Relaxed structures: Hf2Zr2NbN5

In Hf2Zr2NbN5, one Zr atom in 6 (site 1 of 2) was replaced by Na or W. All runs used one cell of 30 atoms, in which the atoms and the lattice relaxed.

Hf2Zr2NbN5 (C2), relaxed in r2SCAN:
{"group": "C2", "cell": {"a": 5.545, "b": 16.028, "c": 3.197, "beta": 125.16}, "sites": [["Hf", "2a", 0, 0.3996, 0], ["Hf", "2a", 0, 0.7973, 0], ["N", "2b", 0, 0.1007, 0.5], ["N", "2b", 0, 0.3017, 0.5], ["N", "2b", 0, 0.4977, 0.5], ["N", "2b", 0, 0.703, 0.5], ["N", "2b", 0, 0.8973, 0.5], ["Nb", "2a", 0, 0.1987, 0], ["Zr", "2a", 0, 0.0015, 0], ["Zr", "2a", 0, 0.6027, 0]]}

Hf2Zr2NbN5 (C2), relaxed in PBEsol:
{"group": "C2", "cell": {"a": 5.508, "b": 15.914, "c": 3.176, "beta": 125.16}, "sites": [["Hf", "2a", 0, 0.3994, 0], ["Hf", "2a", 0, 0.7977, 0], ["N", "2b", 0, 0.1016, 0.5], ["N", "2b", 0, 0.3005, 0.5], ["N", "2b", 0, 0.498, 0.5], ["N", "2b", 0, 0.7022, 0.5], ["N", "2b", 0, 0.8978, 0.5], ["Nb", "2a", 0, 0.1992, 0], ["Zr", "2a", 0, 0.0013, 0], ["Zr", "2a", 0, 0.6021, 0]]}

Hf2Zr2NbN5 (C2), relaxed in HSE06:
{"group": "C2", "cell": {"a": 5.524, "b": 15.963, "c": 3.185, "beta": 125.16}, "sites": [["Hf", "2a", 0, 0.3996, 0], ["Hf", "2a", 0, 0.797, 0], ["N", "2b", 0, 0.1005, 0.5], ["N", "2b", 0, 0.3013, 0.5], ["N", "2b", 0, 0.4982, 0.5], ["N", "2b", 0, 0.7025, 0.5], ["N", "2b", 0, 0.8979, 0.5], ["Nb", "2a", 0, 0.1984, 0], ["Zr", "2a", 0, 0.0018, 0], ["Zr", "2a", 0, 0.6029, 0]]}

Hf2Zr2NbN5 (C2), relaxed in HISS:
{"group": "C2", "cell": {"a": 5.513, "b": 15.935, "c": 3.179, "beta": 125.19}, "sites": [["Hf", "2a", 0, 0.3995, 0], ["Hf", "2a", 0, 0.7967, 0], ["N", "2b", 0, 0.0999, 0.5], ["N", "2b", 0, 0.3017, 0.5], ["N", "2b", 0, 0.4982, 0.5], ["N", "2b", 0, 0.7027, 0.5], ["N", "2b", 0, 0.8978, 0.5], ["Nb", "2a", 0, 0.1983, 0], ["Zr", "2a", 0, 0.0019, 0], ["Zr", "2a", 0, 0.6033, 0]]}

Na substituting for Zr (site 1 of 2) in Hf2Zr2NbN5 (C2), 1 in 6, relaxed in r2SCAN:
30
Lattice="3.1914 4.5237 0 6.3945 -4.532 0 -1.5957 -2.2618 -8.0191" pbc="T T T"
N 4.796 -4.479 -7.962
Na -1.596 -2.262 -8.018
N 1.599 -0.053 -7.962
N 4.793 -0.004 -7.984
Hf 3.221 -4.552 -6.414
N 3.197 -2.266 -6.389
Hf 0 0 -6.449
Hf 3.174 0.02 -6.414
N 0.052 -2.255 -6.336
N 6.343 -2.277 -6.336
N 4.793 -0.004 -4.911
N 4.796 -4.541 -4.827
N 1.599 0.009 -4.827
Hf 1.596 2.262 -4.77
Hf 4.786 -2.294 -4.745
Hf 1.609 -2.238 -4.745
N 6.397 -2.207 -3.263
N 3.189 2.198 -3.263
N 3.197 -2.266 -3.191
Nb 3.284 -0.111 -3.229
Nb 0 0 -3.155
Nb 6.302 0.103 -3.229
N 1.641 0.014 -1.661
N 7.945 -0.023 -1.661
Zr 4.843 -2.316 -1.625
N 4.793 -0.004 -1.585
Zr 1.596 2.262 -1.637
Zr 4.742 2.308 -1.625
Zr 3.154 -0.037 -0.047
Zr 6.432 0.029 -0.047

Na substituting for Zr (site 1 of 2) in Hf2Zr2NbN5 (C2), 1 in 6, relaxed in PBEsol:
30
Lattice="3.1714 4.4947 0 6.3552 -4.5034 0 -1.5857 -2.2473 -7.9597" pbc="T T T"
N 4.769 -4.454 -7.915
N 1.586 -0.05 -7.915
N 4.763 -0.004 -7.929
Hf 3.2 -4.521 -6.367
Hf 0 0 -6.388
Hf 3.155 0.018 -6.367
N 3.178 -2.252 -6.344
N 6.306 -2.261 -6.296
N 0.049 -2.243 -6.296
N 4.767 -4.51 -4.778
N 1.588 0.006 -4.778
N 4.763 -0.004 -4.845
Hf 4.753 -2.274 -4.715
Hf 1.602 -2.23 -4.715
Hf 1.586 2.247 -4.747
N 3.178 -2.252 -3.168
N 6.355 -2.21 -3.225
Nb 3.23 -0.084 -3.205
Nb 6.297 0.075 -3.205
N 3.171 2.201 -3.225
Nb 0 0 -3.148
N 1.618 0.011 -1.655
N 7.909 -0.019 -1.655
Zr 4.799 -2.289 -1.607
N 4.763 -0.004 -1.598
Zr 1.586 2.247 -1.616
Zr 4.728 2.28 -1.607
Na 0 0 -0.002
Zr 3.141 -0.035 -0.041
Zr 6.385 0.026 -0.041

Na substituting for Zr (site 1 of 2) in Hf2Zr2NbN5 (C2), 1 in 6, relaxed in HSE06:
30
Lattice="3.1808 4.5076 0 6.379 -4.5199 0 -1.5904 -2.2538 -7.9881" pbc="T T T"
N 4.78 -0.006 -7.961
N 4.782 -4.463 -7.937
N 1.597 -0.057 -7.937
Hf 3.213 -4.539 -6.387
N 3.189 -2.26 -6.373
Hf 0 0 -6.429
Hf 3.166 0.019 -6.387
N 6.322 -2.275 -6.317
N 0.056 -2.245 -6.317
N 4.78 -0.006 -4.881
N 4.782 -4.531 -4.803
N 1.597 0.011 -4.803
Hf 4.777 -2.297 -4.723
Hf 1.602 -2.223 -4.723
Hf 1.59 2.254 -4.735
N 3.189 -2.26 -3.173
N 6.377 -2.181 -3.242
Nb 3.281 -0.139 -3.213
Nb 6.279 0.126 -3.213
N 3.183 2.169 -3.242
Nb 0 0 -3.148
N 1.642 0.016 -1.655
N 7.918 -0.029 -1.655
Zr 4.836 -2.317 -1.621
N 4.78 -0.006 -1.58
Zr 1.59 2.254 -1.637
Zr 4.723 2.304 -1.621
Zr 3.149 -0.039 -0.054
Zr 6.411 0.027 -0.054
Na 0 0 -0.001

Na substituting for Zr (site 1 of 2) in Hf2Zr2NbN5 (C2), 1 in 6, relaxed in HISS:
30
Lattice="3.1741 4.497 0 6.3662 -4.5097 0 -1.5871 -2.2485 -7.979" pbc="T T T"
N 4.77 -0.006 -7.951
N 4.772 -4.448 -7.924
N 1.594 -0.061 -7.924
Hf 3.207 -4.529 -6.378
N 3.183 -2.255 -6.367
Hf 0 0 -6.424
Hf 3.16 0.019 -6.378
N 6.307 -2.271 -6.308
N 0.059 -2.239 -6.308
N 4.77 -0.006 -4.893
N 4.769 -4.52 -4.804
N 1.597 0.01 -4.804
Hf 4.768 -2.288 -4.713
Hf 1.598 -2.221 -4.713
Hf 1.587 2.249 -4.722
N 3.183 -2.255 -3.171
N 6.367 -2.171 -3.241
Nb 3.299 -0.131 -3.21
Nb 6.241 0.118 -3.21
N 3.174 2.159 -3.241
Nb 0 0 -3.142
Zr 4.83 -2.313 -1.626
N 1.65 0.016 -1.649
N 4.77 -0.006 -1.56
N 7.89 -0.028 -1.649
Zr 1.587 2.249 -1.641
Zr 4.71 2.3 -1.626
Zr 3.141 -0.038 -0.053
Zr 6.399 0.025 -0.053
Na 0 0 -0.001

W substituting for Zr (site 1 of 2) in Hf2Zr2NbN5 (C2), 1 in 6, relaxed in r2SCAN:
30
Lattice="3.194 4.4991 0 6.3728 -4.4884 0 -1.597 -2.2496 -8.0149" pbc="T T T"
N 4.798 -4.506 -8.007
N 1.575 0.017 -8.007
N 4.783 0.005 -7.959
W 1.597 2.25 -7.773
Hf 3.225 -4.534 -6.444
N 3.186 -2.244 -6.396
Hf 0 0 -6.427
Hf 3.148 0.046 -6.444
N 6.273 -2.256 -6.349
N 0.099 -2.232 -6.349
Hf 1.597 2.25 -4.873
N 4.752 -4.487 -4.848
Hf 1.589 -2.263 -4.751
Hf 4.783 -2.225 -4.751
N 1.621 -0.001 -4.848
N 4.783 0.005 -4.848
N 6.402 -2.255 -3.278
N 3.186 -2.244 -3.29
N 3.164 2.266 -3.278
Nb 0 0 -3.205
Nb 3.181 0.018 -3.159
Nb 6.386 -0.008 -3.159
Zr 4.765 -2.261 -1.663
Zr 1.597 2.25 -1.678
Zr 4.801 2.272 -1.663
N 4.783 0.005 -1.583
N 1.457 0.013 -1.533
N 8.11 -0.002 -1.533
Zr 3.151 0.003 -0.071
Zr 6.415 0.008 -0.071

W substituting for Zr (site 1 of 2) in Hf2Zr2NbN5 (C2), 1 in 6, relaxed in PBEsol:
30
Lattice="3.1623 4.4754 0 6.3192 -4.4716 0 -1.5812 -2.2377 -7.9553" pbc="T T T"
N 4.749 -4.497 -7.951
N 1.57 0.025 -7.951
N 4.741 0.002 -7.918
W 1.581 2.238 -7.801
Hf 3.188 -4.5 -6.384
Hf 0 0 -6.381
Hf 3.131 0.028 -6.384
N 0.044 -2.224 -6.315
N 3.16 -2.236 -6.347
N 6.275 -2.247 -6.315
N 4.723 -4.476 -4.793
N 1.596 0.004 -4.793
N 4.741 0.002 -4.799
Hf 1.581 2.238 -4.79
Hf 1.574 -2.238 -4.724
Hf 4.745 -2.234 -4.724
N 3.16 -2.236 -3.236
N 6.34 -2.243 -3.224
Nb 0 0 -3.203
Nb 3.178 0.01 -3.169
Nb 6.304 -0.006 -3.169
N 3.142 2.247 -3.224
Zr 4.736 -2.244 -1.631
N 1.475 0.005 -1.565
N 4.741 0.002 -1.579
N 8.007 -0.001 -1.565
Zr 1.581 2.238 -1.633
Zr 4.745 2.248 -1.631
Zr 3.12 -0.001 -0.043
Zr 6.362 0.005 -0.043

W substituting for Zr (site 1 of 2) in Hf2Zr2NbN5 (C2), 1 in 6, relaxed in HSE06:
30
Lattice="3.1796 4.4811 0 6.3507 -4.4751 0 -1.5898 -2.2406 -7.9878" pbc="T T T"
N 4.785 -4.483 -7.984
N 1.565 0.008 -7.984
N 4.765 0.003 -7.938
W 1.59 2.241 -7.75
Hf 3.216 -4.517 -6.424
N 3.175 -2.238 -6.384
Hf 0 0 -6.402
Hf 3.134 0.042 -6.424
N 0.104 -2.228 -6.328
N 6.246 -2.247 -6.328
Hf 1.59 2.241 -4.852
N 4.734 -4.47 -4.828
N 1.617 -0.005 -4.828
N 4.765 0.003 -4.836
Hf 1.586 -2.267 -4.725
Hf 4.764 -2.209 -4.725
N 6.383 -2.268 -3.26
N 3.175 -2.238 -3.264
N 3.147 2.274 -3.26
Nb 0 0 -3.195
Nb 3.169 0.038 -3.149
Nb 6.362 -0.032 -3.149
Zr 4.753 -2.261 -1.658
Zr 1.59 2.241 -1.674
Zr 4.777 2.267 -1.658
N 4.765 0.003 -1.573
N 1.452 0.016 -1.532
N 8.078 -0.01 -1.532
Zr 3.135 0.002 -0.08
Zr 6.395 0.004 -0.08

W substituting for Zr (site 1 of 2) in Hf2Zr2NbN5 (C2), 1 in 6, relaxed in HISS:
30
Lattice="3.1762 4.472 0 6.3461 -4.4676 0 -1.5881 -2.236 -7.9714" pbc="T T T"
N 4.786 -4.467 -7.963
N 1.561 -0.001 -7.963
N 4.761 0.002 -7.917
W 1.588 2.236 -7.713
Hf 3.218 -4.513 -6.413
N 3.173 -2.234 -6.372
Hf 0 0 -6.389
Hf 3.128 0.045 -6.413
N 0.122 -2.224 -6.311
N 6.224 -2.244 -6.311
Hf 1.588 2.236 -4.854
N 4.731 -4.456 -4.823
N 1.615 -0.011 -4.823
N 4.761 0.002 -4.841
Hf 1.588 -2.278 -4.709
Hf 4.758 -2.19 -4.709
N 6.382 -2.276 -3.266
N 3.173 -2.234 -3.26
N 3.14 2.28 -3.266
Nb 0 0 -3.174
Nb 3.157 0.046 -3.136
Nb 6.365 -0.042 -3.136
Zr 4.753 -2.272 -1.662
Zr 1.588 2.236 -1.68
Zr 4.77 2.277 -1.662
N 4.761 0.002 -1.569
N 1.447 0.026 -1.514
N 8.075 -0.022 -1.514
Zr 3.137 0.003 -0.09
Zr 6.386 0.002 -0.09
